Relaxed structures: Pt4GeSi3

Biaxial strain was applied to Pt4GeSi3 in the (100) plane. Positive strain is tensile. Indices refer to the conventional cell of the ordered crystal (Pm). The atoms and the rest of the lattice relaxed, so that the only stress is the imposed one.

Pt4GeSi3 (Pm), -2.4% biaxial strain in the (100) plane, relaxed in PBE (VASP):
{"group": "Pm", "cell": {"a": 5.879, "b": 3.571, "c": 5.887, "beta": 90.44}, "sites": [["Ge", "1a", 0.6849, 0, 0.0874], ["Pt", "1a", 0.49, 0, 0.6952], ["Pt", "1a", 0.9992, 0, 0.7941], ["Pt", "1b", 0.0127, 0.5, 0.1922], ["Pt", "1b", 0.4926, 0.5, 0.3187], ["Si", "1a", 0.1804, 0, 0.417], ["Si", "1b", 0.3219, 0.5, 0.9182], ["Si", "1b", 0.8182, 0.5, 0.577]]}

Pt4GeSi3 (Pm), -1.2% biaxial strain in the (100) plane, relaxed in PBE (VASP):
{"group": "Pm", "cell": {"a": 5.788, "b": 3.615, "c": 5.96, "beta": 90.3}, "sites": [["Ge", "1a", 0.6832, 0, 0.0873], ["Pt", "1a", 0.4907, 0, 0.6942], ["Pt", "1a", 0.9988, 0, 0.7945], ["Pt", "1b", 0.0119, 0.5, 0.1933], ["Pt", "1b", 0.4952, 0.5, 0.3188], ["Si", "1a", 0.1808, 0, 0.416], ["Si", "1b", 0.3206, 0.5, "11/12"], ["Si", "1b", 0.8188, 0.5, 0.5792]]}

Pt4GeSi3 (Pm), +1.2% biaxial strain in the (100) plane, relaxed in PBE (VASP):
{"group": "Pm", "cell": {"a": 5.644, "b": 3.703, "c": 6.104, "beta": 90.1}, "sites": [["Ge", "1a", 0.6811, 0, 0.0882], ["Pt", "1a", 0.4906, 0, 0.6935], ["Pt", "1a", 0.9965, 0, 0.7936], ["Pt", "1b", 0.0129, 0.5, 0.1955], ["Pt", "1b", 0.5002, 0.5, 0.3195], ["Si", "1a", 0.1826, 0, 0.414], ["Si", "1b", 0.3171, 0.5, 0.913], ["Si", "1b", 0.819, 0.5, 0.5827]]}

Pt4GeSi3 (Pm), +2.4% biaxial strain in the (100) plane, relaxed in PBE (VASP):
{"group": "Pm", "cell": {"a": 5.583, "b": 3.747, "c": 6.177, "beta": 90.03}, "sites": [["Ge", "1a", 0.6809, 0, 0.9111], ["Pt", "1a", 0.49, 0, 0.3064], ["Pt", "1a", 0.9952, 0, 0.2075], ["Pt", "1b", 0.0142, 0.5, 0.803], ["Pt", "1b", 0.5028, 0.5, 0.6799], ["Si", "1a", 0.1843, 0, 0.5871], ["Si", "1b", 0.3143, 0.5, 0.0893], ["Si", "1b", 0.8185, 0.5, 0.4156]]}

Pt4GeSi3 (Pm), +2.4% biaxial strain in the (100) plane, other dimensions held, relaxed in PBE (VASP):
{"group": "Pm", "cell": {"a": 5.71, "b": 3.747, "c": 6.177, "beta": 90.21}, "sites": [["Ge", "1a", 0.6837, 0, 0.0889], ["Pt", "1a", 0.4852, 0, 0.6958], ["Pt", "1a", 0.9915, 0, 0.7898], ["Pt", "1b", 0.0179, 0.5, 0.1971], ["Pt", "1b", 0.5044, 0.5, 0.3199], ["Si", "1a", 0.1854, 0, 0.4135], ["Si", "1b", 0.3145, 0.5, 0.9124], ["Si", "1b", 0.8174, 0.5, 0.5826]]}
